Crystal record: HfZrBiSb (P-3m1)

The starting structure is a calculated one from the Open Quantum Materials Database.

How was it computed?
The geometry is from r2SCAN (our DFT code, 500 eV cutoff) under symmetry constraints. Single-point runs followed with the hybrid HSE06 (our DFT code). Values from PBEsol (our DFT code) and the machine-learned potential PET-OMAD-S follow a separate relaxation.

Computing times, on virtual CPUs of a shared AMD EPYC server
Method | k-points | One run
r2SCAN (our DFT code) | 10×10×3 | 61 s on 1 CPU
r2SCAN (VASP) | 10×10×3 | not given
PBEsol (our DFT code) | 10×10×3 | 47 s on 1 CPU
HSE06 (our DFT code) | 10×10×3 | 47 s on 12 CPUs
HSE12s (our DFT code) | 10×10×3 | 56 s on 12 CPUs
PET-OMAD-S | n/a | under 1 s on 1 CPU
One run is the wall time to compute the 8-atom cell from scratch, at fixed geometry with those k-points, plus any analysis of its bands, orbitals and charges, which differs between methods.

HSE06 tends to make a metal's bands too wide and its moments too large, so a GGA is often nearer to measurement. The density of states is a broadened average over interpolated bands, and can be 20% or more from the value at the Fermi level itself.

What does the calculation predict?
Property | r2SCAN | HSE06 | PBEsol | PET-OMAD-S
Formation energy (eV/atom) | −0.497 | n/a | −0.440 | −0.434
Volume per atom (Å³) | 25.43 | n/a | 24.67 | 24.75
Bulk modulus (GPa) | n/a | n/a | 98 | 98
Density of states at E_F (states/eV per atom) | 0.35 | 0.28 | 0.33 | n/a
Shear modulus (GPa) | n/a | n/a | 43 | 37
Debye temperature from elasticity (K) | n/a | n/a | 236 | 220
Highest phonon at Γ (cm⁻¹) | n/a | n/a | 222 | 226

It has no band gap in r2SCAN, and the states at the Fermi level are mainly Zr d and Hf d. It has none in HSE06 or HSE12s either.

What is known of its stability?
At 0 K, PBEsol finds no imaginary vibration at the zone centre, though PET-OMAD-S finds it unstable, with imaginary vibration in a supercell of 32 atoms (down to 52i cm⁻¹).

Where are the atoms?
The crystal is trigonal (P-3m1). Its primitive cell in POSCAR format:
HfZrBiSb
1.0
2.0788 -3.6006 0
2.0788 3.6006 0
0 0 13.5881
Zr Sb Hf Bi
2 2 2 2
Direct
0.6667 0.3333 0.3856
0.3333 0.6667 0.6144
0 0 0
0 0 0.5
0.6667 0.3333 0.1134
0.3333 0.6667 0.8866
0.6667 0.3333 0.7528
0.3333 0.6667 0.2472